Relaxed structures: InAsO4

Biaxial strain was applied to InAsO4 in the (0001) plane. Positive strain is tensile. The atoms and the rest of the lattice relaxed, so that the only stress is the imposed one.

InAsO4 (P3121), +0.8% biaxial strain in the (0001) plane, relaxed in PBEsol (Quantum ESPRESSO):
{"group": "P3_121", "cell": {"a": 5.096, "c": 12.111}, "sites": [["As", "3b", 0, 0.4292, "1/6"], ["In", "3a", 0, 0.4405, "2/3"], ["O", "6c", 0.0394, 0.6412, 0.2825], ["O", "6c", 0.076, 0.6951, 0.8073]]}

InAsO4 (P3121), +1.6% biaxial strain in the (0001) plane, relaxed in PBEsol (Quantum ESPRESSO):
{"group": "P3_121", "cell": {"a": 5.137, "c": 12.074}, "sites": [["As", "3b", 0, 0.4316, "1/6"], ["In", "3a", 0, 0.4408, "2/3"], ["O", "6c", 0.0427, 0.644, 0.2826], ["O", "6c", 0.0814, 0.6975, 0.8069]]}

InAsO4 (P3121), +2.4% biaxial strain in the (0001) plane, relaxed in PBEsol (Quantum ESPRESSO):
{"group": "P3_121", "cell": {"a": 5.177, "c": 12.036}, "sites": [["As", "3b", 0, 0.434, "1/6"], ["In", "3a", 0, 0.4413, "2/3"], ["O", "6c", 0.046, 0.6468, 0.2827], ["O", "6c", 0.0869, 0.7, 0.8064]]}

InAsO4 (P3121), +2.4% biaxial strain in the (0001) plane, other dimensions held, relaxed in PBEsol (Quantum ESPRESSO):
{"group": "P3_121", "cell": {"a": 5.177, "c": 12.151}, "sites": [["As", "3b", 0, 0.437, "1/6"], ["In", "3a", 0, 0.4446, "2/3"], ["O", "6c", 0.0482, 0.6499, 0.2818], ["O", "6c", 0.0901, 0.6999, 0.8061]]}
